Relaxed structures: VGe2

In VGe2, a fraction x of the Ge atoms was replaced by Si. Every composition used one cell of 9 atoms with 6 of these sites, and the atoms and the lattice relaxed.

VGe2 (P6222), relaxed in r2SCAN-L (VASP):
{"group": "P6_222", "cell": {"a": 4.813, "c": 6.584}, "sites": [["Ge", "6i", 0.1661, 0.3322, 0], ["V", "3c", 0, 0.5, "2/3"]]}

VGe2 (P6222), relaxed in AM05 (SIESTA):
{"group": "P6_222", "cell": {"a": 4.756, "c": 6.574}, "sites": [["Ge", "6i", 0.1664, 0.3328, 0], ["V", "3c", 0, 0.5, "2/3"]]}

V3Si2Ge4 (C2), relaxed in PBEsol (our DFT code):
{"group": "C2", "cell": {"a": 4.675, "b": 8.1, "c": 6.47, "beta": 90.0}, "sites": [["Ge", "2a", 0, 0.1647, 0], ["Ge", "2a", 0, 0.8338, 0], ["Ge", "4c", 0.2495, 0.4193, 0.6629], ["Si", "4c", 0.2468, 0.0825, 0.6676], ["V", "2a", 0, 0.502, 0], ["V", "4c", 0.2493, 0.7479, 0.6637]]}

V3Si2Ge4 (C2), relaxed in r2SCAN-L (VASP):
{"group": "C2", "cell": {"a": 4.718, "b": 8.176, "c": 6.501, "beta": 90.0}, "sites": [["Ge", "2a", 0, 0.166, 0], ["Ge", "2a", 0, 0.8362, 0], ["Ge", "4c", 0.2497, 0.58, 0.3367], ["Si", "4c", 0.2459, 0.9179, 0.3325], ["V", "2a", 0, 0.497, 0], ["V", "4c", 0.2489, 0.2525, 0.3371]]}

VSiGe (P3212), relaxed in r2SCAN-L (VASP):
{"group": "P3_212", "cell": {"a": 4.673, "c": 6.461}, "sites": [["Ge", "3b", 0.1693, 0.3385, "5/6"], ["Si", "3b", 0.0051, 0.5026, 0.5], ["V", "3b", 0.3396, 0.1698, 0.5]]}

VSiGe (P3212), relaxed in AM05 (SIESTA):
{"group": "P3_212", "cell": {"a": 4.636, "c": 6.45}, "sites": [["Ge", "3b", 0.1685, 0.3371, "5/6"], ["Si", "3b", 0.0044, 0.5022, 0.5], ["V", "3b", 0.3381, 0.1691, 0.5]]}

V3Si5Ge (C2), relaxed in r2SCAN-L (VASP):
{"group": "C2", "cell": {"a": 4.587, "b": 7.945, "c": 6.372, "beta": 90.02}, "sites": [["Ge", "2a", 0, 0.8351, 0], ["Si", "2a", 0, 0.162, 0], ["Si", "4c", 0.2431, 0.0812, 0.6678], ["Si", "4c", 0.2473, 0.9213, 0.3381], ["V", "2a", 0, 0.4996, 0], ["V", "4c", 0.2466, 0.2492, 0.3366]]}

VSi2 (P6222), relaxed in r2SCAN-L (VASP):
{"group": "P6_222", "cell": {"a": 4.543, "c": 6.329}, "sites": [["Si", "6i", 0.1623, 0.3246, 0], ["V", "3c", 0, 0.5, "2/3"]]}

VSi2 (P6222), relaxed in AM05 (SIESTA):
{"group": "P6_222", "cell": {"a": 4.518, "c": 6.324}, "sites": [["Si", "6i", 0.163, 0.3259, 0], ["V", "3c", 0, 0.5, "2/3"]]}
